Monoclinic CdMg4ZnTe6 from first principles

This crystal was derived from CdZn5Te6 (Cm; itself made from ZnTe by substitution) by replacing 80% of the Zn by Mg in an ordered pattern.

We optimised the atoms and lattice with plane-wave r2SCAN in VASP, keeping the symmetry. We then ran the hybrid HSE06@PBE (GPAW) on the result. For comparison we relaxed it with PBEsol (VASP).

Computing times, on virtual CPUs of a shared Intel Xeon server
Method | k-points | One run
r2SCAN (VASP) | 6×4×6 | not given
r2SCAN (GPAW) | 6×4×6 | 30 min on 8 CPUs
PBEsol (VASP) | 6×4×6 | not given
mBJ (VASP) | 6×4×6 | not given
HSE06@PBE (GPAW) | 3×2×3 | 7.1 min on 4 CPUs
One run is the wall time to compute the 12-atom cell from scratch, at fixed geometry with those k-points, plus any analysis of its bands, orbitals and charges, which differs between methods.

Spin-orbit coupling is left out of the properties listed below, though the crystal holds Te.

The crystal is monoclinic (Cm). Its primitive cell in extended XYZ format, in Å:
12
Lattice="0 4.5316 0 0.0018 0 7.4234 11.8115 -2.2658 0.0028" pbc="T T T"
Mg 9.246 2.266 7.425
Mg 6.627 2.266 3.727
Mg 1.265 2.266 0.006
Mg 2.559 0 3.714
Zn 10.499 0 3.723
Cd 5.25 0 7.399
Te 9.303 2.266 4.607
Te 10.49 0 1.047
Te 5.232 0 4.567
Te 6.629 2.266 0.936
Te 1.197 2.266 4.628
Te 2.583 0 0.924

At 0 K, the machine-learned potential SevenNet-l3i5+D3(BJ) finds no imaginary vibration in a supercell of 48 atoms. Its r2SCAN energy of mixing from CdZn5Te6 and CdMg5Te6 in the Cm structure is +9 meV/atom.

Property | Method and value
Band gap (eV) | r2SCAN gives 2.34, HSE06@PBE gives 2.56, PBEsol gives 1.75
Formation energy (eV/atom) | r2SCAN gives −0.882, PBEsol gives −0.666
Volume per atom (Å³) | r2SCAN gives 33.11, PBEsol gives 32.61
Harmonic-mean electron mass (m_e) | r2SCAN gives 0.201, PBEsol gives 0.152

In r2SCAN the gap is direct; the valence edge is mainly Te p; the conduction edge is mainly Te s and Zn s.